Relaxed structures: Cs6InAs3

In Cs6InAs3, one In atom in 4 was replaced by Cd or Hg. All runs used one cell of 40 atoms, in which the atoms and the lattice relaxed.

Cd substituting for In in Cs6InAs3 (P21/m), 1 in 4, spin-polarized, relaxed in PBE:
40
Lattice="-10.8759 6.4528 -0.0134 10.8759 6.4528 0.0134 2.4731 -6.4528 -12.1612" pbc="T T T"
Cs 3.916 -1.635 -11.923
Cs 3.916 4.861 -11.923
Cs -2.821 1.613 -11.28
Cs 8.081 1.613 -11.299
As 0.123 -1.603 -10.694
As 0.123 4.83 -10.694
As 6.535 -1.583 -9.433
Cs 4.699 1.613 -9.4
As 6.535 4.81 -9.433
Cs -6.117 1.613 -9.289
In -1.787 -1.616 -8.797
In -1.787 4.842 -8.797
Cs 0.303 1.613 -8.273
Cs 11.222 1.613 -8.263
Cs 2.355 -1.594 -7.713
Cs 2.355 4.821 -7.713
Cs 7.455 1.613 -6.519
Cs -3.35 1.613 -6.321
As -1.076 -1.609 -6.226
As -1.076 4.835 -6.226
As 3.526 1.613 -5.958
As 3.443 8.066 -5.886
Cs 5.841 4.824 -5.706
Cs -5.035 4.855 -5.72
Cs -0.095 8.066 -4.463
Cs 0.181 1.613 -4.418
Cs -8.714 4.709 -3.898
Cs 2.161 4.97 -3.885
In 4.246 1.613 -3.386
Cd 4.388 8.066 -3.329
Cs -2.217 4.831 -2.778
Cs 8.659 4.848 -2.764
As -4.071 8.066 -2.785
As -3.954 1.613 -2.695
As 2.269 8.066 -1.563
As 2.365 1.613 -1.462
Cs -5.578 4.845 -0.929
Cs 5.298 4.834 -0.916
Cs -1.46 8.066 -0.253
Cs -1.397 1.613 -0.212

Hg substituting for In in Cs6InAs3 (P21/m), 1 in 4, spin-polarized, relaxed in PBE:
40
Lattice="-10.8825 6.4455 -0.0095 10.8825 6.4455 0.0095 2.479 -6.4455 -12.1777" pbc="T T T"
Cs 3.919 -1.644 -11.931
Cs 3.919 4.867 -11.931
Cs -2.837 1.611 -11.29
Cs 8.074 1.611 -11.308
As 0.124 -1.618 -10.708
As 0.124 4.841 -10.708
As 6.544 -1.582 -9.452
As 6.544 4.804 -9.452
Cs 4.704 1.611 -9.401
Cs -6.125 1.611 -9.285
In -1.787 -1.616 -8.809
In -1.787 4.839 -8.809
Cs 0.304 1.611 -8.293
Cs 11.225 1.611 -8.298
Cs 2.351 -1.593 -7.716
Cs 2.351 4.815 -7.716
Cs 7.463 1.611 -6.509
Cs -3.341 1.611 -6.337
As -1.077 -1.599 -6.238
As -1.077 4.822 -6.238
As 3.542 1.611 -5.968
As 3.474 8.057 -5.902
Cs -5.045 4.836 -5.733
Cs 5.838 4.833 -5.723
Cs -0.048 8.057 -4.499
Cs 0.214 1.611 -4.435
Cs -8.69 4.682 -3.888
Cs 2.192 4.986 -3.878
In 4.249 1.611 -3.393
Hg 4.368 8.057 -3.274
Cs 8.678 4.814 -2.789
Cs -2.204 4.854 -2.798
As -4.077 8.057 -2.775
As -3.973 1.611 -2.711
As 2.224 8.057 -1.555
As 2.369 1.611 -1.468
Cs -5.575 4.841 -0.933
Cs 5.307 4.827 -0.923
Cs -1.407 1.611 -0.234
Cs -1.47 8.057 -0.246
